Relaxed structures: CoPtF6

One point defect at a time was put into CoPtF6: Co vacancy; Pt vacancy; Co interstitial. The perfect cell has 48 atoms. Its lattice was held, and the atoms relaxed.

A neutral Co vacancy in CoPtF6 (P-31c), 48-atom cell, spin-polarized, relaxed in r2SCAN:
{"group": "R32", "cell": {"a": 8.461, "c": 27.532}, "sites": [["Co", "6c", 0, 0, 0.1669], ["Co", "9d", 0, 0.3378, 0], ["F", "18f", 0.1002, 0.8827, 0.21], ["F", "18f", 0.1012, 0.5608, 0.2108], ["F", "18f", 0.1048, 0.5572, 0.0421], ["F", "18f", 0.1059, 0.5478, 0.3738], ["F", "18f", 0.1074, 0.5533, 0.7084], ["F", "18f", 0.1075, 0.8882, 0.876], ["Pt", "18f", 0.0014, 0.6709, 0.917]]}

A neutral Co vacancy in CoPtF6 (P-31c), 48-atom cell, spin-polarized, relaxed in PBEsol:
{"group": "R32", "cell": {"a": 8.446, "c": 27.355}, "sites": [["Co", "6c", 0, 0, 0.1667], ["Co", "9d", 0, 0.3383, 0], ["F", "18f", 0.0994, 0.8841, 0.2096], ["F", "18f", 0.1004, 0.5611, 0.2104], ["F", "18f", 0.1048, 0.5561, 0.0425], ["F", "18f", 0.1069, 0.2259, 0.7073], ["F", "18f", 0.1076, 0.5533, 0.708], ["F", "18f", 0.1083, 0.2176, 0.876], ["Pt", "18f", 0.0028, 0.6639, 0.5837]]}

A neutral Pt vacancy in CoPtF6 (P-31c), 48-atom cell, spin-polarized, relaxed in r2SCAN:
{"group": "R-3", "cell": {"a": 8.461, "c": 27.532}, "sites": [["Co", "18f", 0.0025, 0.6763, 0.9188], ["F", "18f", 0.0912, 0.2216, 0.457], ["F", "18f", 0.0944, 0.5581, 0.6213], ["F", "18f", 0.1043, 0.2178, 0.7934], ["F", "18f", 0.1058, 0.2137, 0.6245], ["F", "18f", 0.1073, 0.2167, 0.2919], ["F", "18f", 0.1095, 0.8903, 0.1261], ["Pt", "3b", 0, 0, 0.5], ["Pt", "6c", 0, 0, 0.1662], ["Pt", "6c", 0, 0, 0.3332]]}

A neutral Pt vacancy in CoPtF6 (P-31c), 48-atom cell, spin-polarized, relaxed in PBEsol:
{"group": "R-3", "cell": {"a": 8.446, "c": 27.355}, "sites": [["Co", "18f", 0.004, 0.6756, 0.9189], ["F", "18f", 0.0932, 0.221, 0.4577], ["F", "18f", 0.0939, 0.5605, 0.6227], ["F", "18f", 0.1039, 0.2191, 0.7936], ["F", "18f", 0.1059, 0.2141, 0.6236], ["F", "18f", 0.1067, 0.2174, 0.292], ["F", "18f", 0.1093, 0.2193, 0.1251], ["Pt", "3b", 0, 0, 0.5], ["Pt", "6c", 0, 0, 0.1657], ["Pt", "6c", 0, 0, 0.3337]]}

A neutral Co interstitial in CoPtF6 (P-31c), 48-atom cell, spin-polarized, relaxed in r2SCAN:
{"group": "R32", "cell": {"a": 8.461, "c": 27.532}, "sites": [["Co", "3a", 0, 0, 0], ["Co", "3b", 0, 0, 0.5], ["Co", "6c", 0, 0, 0.1667], ["Co", "9d", 0, 0.6465, 0], ["F", "18f", 0.106, 0.8809, 0.0406], ["F", "18f", 0.1065, 0.2207, 0.3775], ["F", "18f", 0.1086, 0.889, 0.2073], ["F", "18f", 0.109, 0.8877, 0.8758], ["F", "18f", 0.1091, 0.5516, 0.208], ["F", "18f", 0.1097, 0.2232, 0.7088], ["Pt", "18f", 0.0008, 0.3354, 0.4181]]}

A neutral Co interstitial in CoPtF6 (P-31c), 48-atom cell, spin-polarized, relaxed in PBEsol:
{"group": "R32", "cell": {"a": 8.446, "c": 27.355}, "sites": [["Co", "3a", 0, 0, 0], ["Co", "3b", 0, 0, 0.5], ["Co", "6c", 0, 0, 0.167], ["Co", "9d", 0, 0.6532, 0], ["F", "18f", 0.1066, 0.2197, 0.5413], ["F", "18f", 0.1066, 0.8889, 0.2067], ["F", "18f", 0.107, 0.8832, 0.0418], ["F", "18f", 0.1092, 0.5549, 0.043], ["F", "18f", 0.1093, 0.8895, 0.8748], ["F", "18f", 0.1104, 0.5558, 0.3753], ["Pt", "18f", 0.0002, 0.3299, 0.2485]]}
